Crystal record: CaMn3Ni4O12 (Im-3)

The starting structure is that of SrMn7O12 (Im-3), with the Mn on one of its sites replaced by Ni, and Sr replaced by Ca.

Method
VASP relaxed the atoms and the lattice in PBE+U, with PBE PAW potentials (O, Ca_pv, Mn_pv, Ni_pv), a 520 eV cutoff, Gaussian smearing of 0.05 eV, U = 3.9 eV on Mn d, U = 6.2 eV on Ni d and 5×5×5 k-points along the computed cell's own vectors. r2SCAN was run once at that geometry, with no U, from the same starting spins. The spins are collinear and spin–orbit coupling is left out, so no moment has an orbital part. An atom's moment is the part within a sphere round it, so the atoms' moments needn't add up to the cell's. In a test, such moments on V to Ni lay typically 0.2 to 0.4 μB from measured ordered moments. In a test, a search of spin orders like the one below ended with antiparallel spins for three in four known antiferromagnets, and with parallel ones for seven in eight ferromagnets.

Computing times, on virtual CPUs of a shared server
Method | k-points | Work | Runs | Total CPU time
PBE+U (VASP) | 5×5×5 | 1 cell of 20 atoms, relaxed | 10 | 15 h
r2SCAN (VASP) | 5×5×5 | 1 cell of 20 atoms, fixed geometry | 1 | 23 min
A total includes any relaxation, mostly from another method's geometry, and further runs for band edges, spin states, other properties or references, whose cells and meshes can differ.

In a metal, r2SCAN tends to overstate moments. The PBE+U formation energy is against the pure elements, each relaxed by the same method but with no U on Mn or Ni. It includes the fitted corrections of Wang et al. (2021) that the Materials Project uses: −0.687 eV for each O, −1.668 eV for each Mn and −2.541 eV for each Ni. In a test on known compounds, such values lay typically 0.05 eV per atom from measured enthalpies, and over 0.18 in one case of ten. It doesn't show whether the crystal is stable against other compounds.

Results
Property | Method and value
Net spin moment of the 20-atom cell | PBE+U gives 15.00 μB, r2SCAN gives 15.00 μB
Formation energy | PBE+U gives −1.567 eV/atom
Volume | PBE+U gives 10.00 Å³ per atom

In PBE+U the state given has parallel spins, and no gap or one of under 0.1 eV. Its spins started with sizes of 5 μB on Mn and 1 μB on Ni. The crystal was first relaxed from a start with parallel spins, and two other patterns of signs were then tried at that geometry. The first state is the one given. The nearest other had antiparallel spins that don't cancel, with a net moment of 9.00 μB for this cell, and lay 93 meV per atom of Mn or Ni above it. An order that wasn't tried may lie lower. The relaxation kept the symmetry of the atoms and their starting spins. Any distortions of under 0.02 Å were then averaged out.

Structure
The crystal is cubic, Im-3 (No. 204), with a = 7.367 Å. These and the sites are of the conventional cell, and the computed one has 20 atoms.

Element | Site | Position | Spin moment in PBE+U (μB) | Spin moment in r2SCAN (μB)
O | 24g | 0, 0.3096, 0.1803 | −0.19 | −0.04
Ca | 2a | 0, 0, 0 | 0.03 | 0.03
Mn | 6b | 0, 0, 1/2 | 3.90 | 3.77
Ni | 8c | 1/4, 1/4, 1/4 | 1.36 | 0.92